Relaxed structures: Si3C

In Si3C, one Si atom in 24 (site 3 of 3) was replaced by B or P. All runs used one cell of 32 atoms, in which the atoms and the lattice relaxed.

Si3C (Imm2), relaxed in PBEsol:
{"group": "Imm2", "cell": {"a": 3.355, "b": 11.532, "c": 6.087}, "sites": [["C", "4d", 0, 0.3464, 0.6664], ["Si", "4d", 0, 0.1028, 0.3028], ["Si", "4d", 0, 0.1801, 0.6605], ["Si", "4d", 0, 0.3988, 0.3703]]}

B substituting for Si (site 3 of 3) in Si3C (Imm2), 1 in 24, relaxed in PBEsol:
32
Lattice="6.576 0 0 -3.288 -6.0656 0.0124 3.288 0.0233 -11.4823" pbc="T T T"
C 3.31 -4.052 -11.189
C 6.554 -4.052 -11.189
Si 8.22 -0.926 -10.873
Si 4.932 -0.963 -10.845
Si 3.313 -3.989 -9.284
Si 6.551 -3.989 -9.284
C 4.932 -0.989 -8.94
C 8.22 -0.987 -8.949
Si 1.644 -5.255 -8.353
Si 4.932 -5.269 -8.304
Si 3.29 -1.831 -8.344
Si 6.574 -1.831 -8.344
Si 1.644 -5.257 -6.034
Si 4.932 -5.236 -5.975
Si 3.3 -1.811 -5.957
Si 6.563 -1.811 -5.957
C 1.644 -0.969 -5.402
C 4.932 -0.948 -5.343
Si 0.034 -3.975 -5.038
Si 3.254 -3.975 -5.038
Si 1.644 -0.96 -3.494
Si 4.932 -0.784 -3.394
C 0.12 -4.1 -3.137
C 3.168 -4.1 -3.137
Si -1.644 -4.87 -2.608
B 1.644 -4.842 -2.597
Si -0.011 -2.277 -2.601
Si 3.299 -2.277 -2.601
Si 1.644 -4.901 -0.47
Si -1.644 -4.895 -0.265
Si -0.005 -2.278 -0.287
Si 3.293 -2.278 -0.287

B substituting for Si (site 3 of 3) in Si3C (Imm2), 1 in 24, relaxed in r2SCAN:
32
Lattice="6.641 0 0 -3.3205 -6.0596 0.0117 3.3205 0.022 -11.4911" pbc="T T T"
C 3.338 -4.044 -11.191
C 6.624 -4.044 -11.191
Si 4.981 -0.971 -10.865
Si 8.301 -0.942 -10.895
Si 3.337 -3.996 -9.28
Si 6.624 -3.996 -9.28
C 4.981 -0.99 -8.952
C 8.301 -0.985 -8.962
Si 1.66 -5.248 -8.352
Si 3.322 -1.828 -8.354
Si 6.64 -1.828 -8.354
Si 4.981 -5.256 -8.323
Si 1.66 -5.244 -6.026
Si 4.981 -5.231 -5.988
Si 3.332 -1.811 -5.965
Si 6.629 -1.811 -5.965
C 1.66 -0.972 -5.402
C 4.981 -0.95 -5.351
Si 0.026 -3.983 -5.054
Si 3.294 -3.983 -5.054
Si 1.66 -0.966 -3.487
Si 4.981 -0.802 -3.391
C 0.1 -4.083 -3.15
C 3.22 -4.083 -3.15
Si -1.66 -4.866 -2.609
B 1.66 -4.854 -2.59
Si -0.007 -2.262 -2.601
Si 3.328 -2.262 -2.601
Si 1.66 -4.897 -0.457
Si -1.66 -4.887 -0.266
Si -0.002 -2.265 -0.284
Si 3.322 -2.265 -0.284

P substituting for Si (site 3 of 3) in Si3C (Imm2), 1 in 24, relaxed in PBEsol:
32
Lattice="6.7988 0 0 -3.3994 -6.0367 0.0105 3.3994 0.0199 -11.4538" pbc="T T T"
C 3.415 -4.024 -11.161
C 6.783 -4.024 -11.161
Si 5.099 -0.957 -10.817
Si 8.498 -0.991 -10.827
Si 3.412 -3.989 -9.233
Si 6.786 -3.989 -9.233
C 5.099 -0.992 -8.905
C 8.498 -1.001 -8.909
Si 1.7 -5.218 -8.33
Si 5.099 -5.232 -8.312
Si 3.405 -1.813 -8.335
Si 6.793 -1.813 -8.335
Si 1.7 -5.201 -5.991
Si 5.099 -5.214 -5.971
Si 3.401 -1.797 -5.964
Si 6.797 -1.797 -5.964
C 1.7 -0.985 -5.413
C 5.099 -0.962 -5.381
Si 0.003 -3.972 -5.082
Si 3.396 -3.972 -5.082
Si 5.099 -1.008 -3.478
Si 1.7 -0.943 -3.503
C 0.051 -4.036 -3.157
C 3.348 -4.036 -3.157
P 1.7 -4.877 -2.591
Si -1.7 -4.826 -2.6
Si 0.033 -2.211 -2.584
Si 3.366 -2.211 -2.584
Si -1.7 -4.853 -0.26
Si 0.014 -2.228 -0.263
Si 3.385 -2.228 -0.263
Si 1.7 -4.87 -0.249

P substituting for Si (site 3 of 3) in Si3C (Imm2), 1 in 24, relaxed in r2SCAN:
32
Lattice="6.8676 0 0 -3.4338 -6.0185 0.0116 3.4338 0.0219 -11.486" pbc="T T T"
C 3.45 -4.009 -11.186
C 6.851 -4.009 -11.186
Si 5.151 -0.966 -10.852
Si 8.585 -0.996 -10.863
Si 3.444 -3.989 -9.247
Si 6.857 -3.989 -9.247
C 5.151 -0.988 -8.933
C 8.585 -0.997 -8.939
Si 1.717 -5.193 -8.352
Si 3.44 -1.809 -8.357
Si 6.862 -1.809 -8.357
Si 5.151 -5.205 -8.34
Si 1.717 -5.173 -6.001
Si 5.151 -5.193 -5.99
Si 3.435 -1.794 -5.985
Si 6.866 -1.794 -5.985
C 1.717 -0.984 -5.422
C 5.151 -0.957 -5.392
Si -0.001 -3.973 -5.107
Si 3.435 -3.973 -5.107
Si 1.717 -0.959 -3.505
Si 5.151 -1.001 -3.483
C 0.029 -4.014 -3.174
C 3.405 -4.014 -3.174
Si -1.717 -4.816 -2.603
P 1.717 -4.847 -2.597
Si 0.024 -2.188 -2.589
Si 3.409 -2.188 -2.589
Si -1.717 -4.841 -0.261
Si 0.011 -2.211 -0.259
Si 3.423 -2.211 -0.259
Si 1.717 -4.856 -0.247
